Relaxed structures: Sc5Si2Te

One point defect at a time was put into Sc5Si2Te: Te-on-Sc antisite (9-fold site); Si-on-Te antisite. The perfect cell has 32 atoms. Its lattice was held, and the atoms relaxed.

A neutral Te-on-Sc antisite (9-fold site) in Sc5Si2Te (Fmmm), 32-atom cell, relaxed in r2SCAN:
32
Lattice="-3.5931 3.5931 6.4199 3.5931 -3.5931 6.4199 7.1861 7.1861 0" pbc="T T T"
Sc 4.823 6.061 1.749
Sc 2.429 1.198 1.758
Te 0.009 0.038 3.172
Te 3.84 3.526 3.261
Sc 2.381 5.974 4.471
Sc 2.456 -1.137 4.555
Sc 4.724 1.131 4.628
Sc 6.07 4.811 4.594
Sc 4.712 8.305 4.57
Sc 1.244 2.426 4.71
Si 4.498 -1 6.33
Si 2.593 0.905 6.33
Si 8.164 4.571 6.341
Si 4.556 6.206 6.347
Si 2.613 8.149 6.347
Sc 0.028 0.021 6.401
Si -0.987 2.606 6.395
Si 6.278 2.685 6.396
Sc 7.171 0.049 6.467
Sc 3.642 3.578 6.467
Si 1.036 4.629 6.453
Sc 2.354 -1.239 8.143
Sc 1.198 2.429 8.178
Sc 6.061 4.823 8.169
Sc 2.517 6.11 8.189
Sc 4.744 8.337 8.183
Te 4.228 0.635 9.014
Te 0.038 0.009 9.592
Te 3.526 3.84 9.681
Sc 4.811 6.07 11.014
Sc 2.426 1.244 11.13
Sc 0.021 0.028 12.821

A neutral Te-on-Sc antisite (9-fold site) in Sc5Si2Te (Fmmm), 32-atom cell, relaxed in PBEsol:
32
Lattice="-3.5362 3.5362 6.4066 3.5362 -3.5362 6.4066 7.074 7.074 0" pbc="T T T"
Sc 2.365 1.229 1.779
Sc 4.766 5.946 1.752
Te 0.015 0.036 3.173
Te 3.758 3.482 3.265
Sc 2.329 5.865 4.472
Sc 2.398 -1.139 4.551
Sc 4.671 1.135 4.607
Sc 5.955 4.752 4.582
Sc 4.685 8.221 4.578
Sc 1.214 2.384 4.661
Si 4.42 -0.962 6.304
Si 2.574 0.884 6.304
Si 8.016 4.479 6.33
Si 4.455 6.134 6.334
Si 2.598 7.991 6.334
Sc 0.022 0.02 6.401
Si -0.926 2.611 6.413
Si 6.201 2.665 6.373
Si 0.974 4.51 6.431
Sc 7.048 0.049 6.457
Sc 3.586 3.512 6.457
Sc 2.294 -1.242 8.142
Sc 1.229 2.365 8.185
Sc 5.946 4.766 8.159
Sc 2.437 5.973 8.174
Sc 4.683 8.22 8.178
Te 4.188 0.651 8.903
Te 0.036 0.015 9.58
Te 3.482 3.758 9.671
Sc 4.752 5.955 10.989
Sc 2.384 1.214 11.068
Sc 0.02 0.022 12.807

A neutral Si-on-Te antisite in Sc5Si2Te (Fmmm), 32-atom cell, relaxed in r2SCAN:
{"group": "C222", "cell": {"a": 10.163, "b": 12.84, "c": 10.163}, "sites": [["Sc", "4g", 0, 0.257, 0], ["Sc", "4h", 0, 0.2538, 0.5], ["Sc", "8l", 0.0892, 0.1111, 0.7493], ["Sc", "8l", 0.0896, 0.393, 0.759], ["Sc", "8l", 0.243, 0.3933, 0.0895], ["Sc", "8l", 0.2471, 0.1107, 0.4096], ["Si", "2b", 0, 0.5, 0], ["Si", "4k", 0.25, 0.25, 0.6135], ["Si", "4k", 0.25, 0.25, 0.8887], ["Si", "8l", 0.1128, 0.2499, 0.2498], ["Te", "2a", 0, 0, 0], ["Te", "2c", 0, 0.5, 0.5], ["Te", "2d", 0, 0, 0.5]]}

A neutral Si-on-Te antisite in Sc5Si2Te (Fmmm), 32-atom cell, relaxed in PBEsol:
{"group": "C222", "cell": {"a": 10.002, "b": 12.813, "c": 10.004}, "sites": [["Sc", "4g", 0, 0.2544, 0], ["Sc", "4h", 0, 0.2538, 0.5], ["Sc", "8l", 0.0862, 0.1103, 0.7492], ["Sc", "8l", 0.0863, 0.3934, 0.759], ["Sc", "8l", 0.2426, 0.3938, 0.086], ["Sc", "8l", 0.2474, 0.1103, 0.413], ["Si", "2b", 0, 0.5, 0], ["Si", "4k", 0.25, 0.25, 0.6181], ["Si", "4k", 0.25, 0.25, 0.8839], ["Si", "8l", 0.1175, 0.2497, 0.2496], ["Te", "2a", 0, 0, 0], ["Te", "2c", 0, 0.5, 0.5], ["Te", "2d", 0, 0, 0.5]]}
